Tetragonal RbAgBr3 from first principles

The starting structure is a calculated one from the Open Quantum Materials Database.

We optimised the atoms and lattice with plane-wave PBEsol in VASP, keeping the symmetry. For comparison we relaxed it with the machine-learned potential PET-MAD-S 1.6.

Computing times, on virtual CPUs of a shared Intel Xeon server
Method | k-points | One run
PBEsol (VASP) | 6×6×6 | 5.4 min on 1 CPU
r2SCAN (VASP) | 6×6×6 | 5.6 min on 2 CPUs
MS-PBEl (VASP) | 6×6×6 | 5.5 min on 2 CPUs
HSE06 (VASP) | 6×6×6 | 36 min on 16 CPUs
PET-MAD-S 1.6 | n/a | under 1 s on 1 CPU
One run is the wall time to compute the 10-atom cell from scratch, at fixed geometry with those k-points, plus any analysis of its bands, orbitals and charges, which differs between methods. HSE06 (VASP) takes its exact exchange from every second k-point along each axis.

The formation energy's elemental references include the Br2 molecule. The density of states is a broadened average over interpolated bands, and can be 20% or more from the value at the Fermi level itself.

Property | PBEsol | PET-MAD-S 1.6
Formation energy (eV/atom) | −1.026 | −1.169
Volume per atom (Å³) | 29.94 | 31.13
Density of states at E_F (states/eV per atom) | 0.23 | n/a

It has no band gap in PBEsol, and the states at the Fermi level are mainly Br p and Ag d. It has none in HSE06 either.

At 0 K, PET-MAD-S 1.6 finds a vibration that is very soft or unstable.

The crystal is tetragonal (I4/m). Its primitive cell in fractional coordinates:
a, b, c = 7.52, 7.52, 7.52 Å; α, β, γ = 120.3°, 120.3°, 89.48°
Br 0.2411 0.2411 0
Br 0.7589 0.7589 0
Br 0.2632 0.2457 0.509
Br 0.7368 0.7543 0.491
Br 0.2457 0.7368 0.9825
Br 0.7543 0.2632 0.0175
Rb 0.75 0.25 0.5
Rb 0.25 0.75 0.5
Ag 0 0 0
Ag 0.5 0.5 0